TiTaB2 (Amm2)

The starting structure is a calculated one from the Open Quantum Materials Database.

We optimised the atoms and lattice with plane-wave r2SCAN in our DFT code, keeping the symmetry. For comparison we relaxed it with the hybrid HSE06 (our DFT code).

Computing times, on virtual CPUs of a shared AMD EPYC server
Method | k-points | One run
r2SCAN (our DFT code) | 11×11×11 | 38 s on 1 CPU
OFR2 (VASP) | 11×11×11 | not given
r2SCAN+rVV10 (our DFT code) | 11×11×11 | 24 s on 1 CPU
HSE06 (our DFT code) | 9×9×9 | 59 s on 2 CPUs
RPA@r2SCAN (VASP) | n/a | not given
PBEsol+DMFT (w2dynamics) | 16×16×16 | not given
One run is the wall time to compute the 4-atom cell from scratch, at fixed geometry with those k-points, plus any analysis of its bands, orbitals and charges, which differs between methods. The RPA's time for a cell covers about twenty starts of its program, on the primitive cell and several k-meshes, which count as one run. DMFT's k-points and times are for primitive cells, which can have fewer atoms, and one run covers its bands and all the iterations of its loop.

The plasma energy is the unscreened one, from the bands' slopes on the Fermi surface, which was sampled on a fine grid of its own, and not on the k-mesh. It is not the plasmon's energy, which is shifted by transitions between bands. Among metals that have been measured, Drude fits to optical data mostly come within 10% of such values for simple and noble metals. They are up to about 40% lower for transition metals and their compounds, and lower still for strongly correlated ones. The mean over directions is a root mean square. Spin-orbit coupling can matter with Ta: in tests on metals with 5d elements, it lowered the plasma energy by 5% typically and 17% at most. The resistivity is only the part that phonons cause in a perfect, ordered crystal, by the Boltzmann equation with harmonic phonons and no thermal expansion. In tests, half of 74 compounds measured 1.1 to 2 times r2SCAN's value, or 1.2 to 2.1 times PBEsol's, in part from their defects. A quarter measured more, carbides often several times as much, and a few about a third less than was computed. Spin-orbit coupling is left out, and can matter with Ta: in tests with Ta, W, Re, Ir and Pt, leaving it out put the resistivity 4 to 36% low. The mean over directions is the inverse of the mean conductivity, and is near a polycrystal's value. HSE06 tends to make a metal's bands too wide and its moments too large, so a GGA is often nearer to measurement.

The crystal is orthorhombic (Amm2). Its primitive cell in POSCAR format:
TiTaB2
1.0
3.0862 0 0
0 1.638 4.3012
0 -1.638 4.3012
B Ti Ta
2 1 1
Direct
0 0.2977 0.2977
0.5 0.4151 0.4151
0 0.0002 0.0002
0.5 0.7094 0.7094

At 0 K, r2SCAN finds no imaginary vibration in a supercell of 256 atoms. The RPA's numerical error is about 5 meV per atom in a crystal with a clear gap and 15 in one without, or at times three times that, so it doesn't resolve smaller differences. In RPA@r2SCAN (VASP), at the r2SCAN geometry, this crystal's formation energy from the elements is −0.867 eV/atom.

Property | Method and value
Formation energy (eV/atom) | r2SCAN gives −0.914, HSE06 gives −0.969
Volume per atom (Å³) | r2SCAN gives 10.87, HSE06 gives 10.79
Resistivity from phonons at 300 K (mean over directions), in μΩ cm | r2SCAN gives 12.0
Drude plasma energy (mean over directions), in eV | r2SCAN gives 4.99

It has no band gap in r2SCAN, and the states at the Fermi level are mainly Ti d and Ta d. It has none in HSE06 either. Dynamical mean-field theory (PBEsol+DMFT in w2dynamics; U = 3.7 eV and J = 0.57 eV on Ti d) describes the paramagnet at 600 K. Such results depend on U and J. The paramagnet is a Fermi liquid. It has a mass enhancement of 1.1 and no large unscreened d moment.

A sample of this composition has been made, with a cell that fits Pnma (Talmy et al., 2021).